Ce2PdRh5B2 (I4/mmm)

Ce2PdRh5B2 was derived from CeRh3B (Pm-3m) by replacing 16.7% of the Rh by Pt in an ordered pattern, then replacing Pt by Pd.

PBEsol: plane-wave DFT (VASP), gave the structure
MACE-MPA-0: machine-learned potential, relaxed for itself
r2SCAN: meta-GGA DFT (GPAW), at the PBEsol geometry
optPBE-vdW: plane-wave DFT (VASP), at the PBEsol geometry

Computing times, on virtual CPUs of a shared AMD EPYC server
Method | k-points | One run
PBEsol (VASP) | 7×7×7 | not given
optPBE-vdW (VASP) | 7×7×7 | not given
r2SCAN (GPAW) | 7×7×7 | 18 min on 8 CPUs
MACE-MPA-0 | n/a | under 1 s on 1 CPU
One run is the wall time to compute the 10-atom cell from scratch, at fixed geometry with those k-points, plus any analysis of its bands, orbitals and charges, which differs between methods.

optPBE-vdW is a nonlocal van der Waals functional whose exchange was fitted to molecular dimers. The density of states is a broadened average over interpolated bands, and can be 20% or more from the value at the Fermi level itself. The spins were started parallel, and another order may lie lower.

Tetragonal, I4/mmm (No. 139), with a = 5.936 Å, c = 8.407 Å
B 4e (0, 0, 0.247)
Pd 2b (0, 0, 1/2)
Rh 2a (0, 0, 0), 8f (1/4, 1/4, 1/4)
Ce 4c (0, 1/2, 0)

At 0 K, MACE-MPA-0 finds no imaginary vibration in a supercell of 80 atoms.

Property | Method and value
Formation energy (eV/atom) | PBEsol gives −0.696, MACE-MPA-0 gives −0.746
Spin moment per atom (μB) | PBEsol gives 0.10, r2SCAN gives 0.10, optPBE-vdW gives 0.11
Volume per atom (Å³) | PBEsol gives 14.81, MACE-MPA-0 gives 15.23
Bulk modulus (GPa) | MACE-MPA-0 gives 184
Density of states at E_F (states/eV per atom) | PBEsol gives 1.67, r2SCAN gives 1.92, optPBE-vdW gives 1.45

It has no band gap in PBEsol, and the states at the Fermi level are mainly Ce f. In GPAW, PBEsol gives a density of states at E_F of 2.51 states/eV per atom.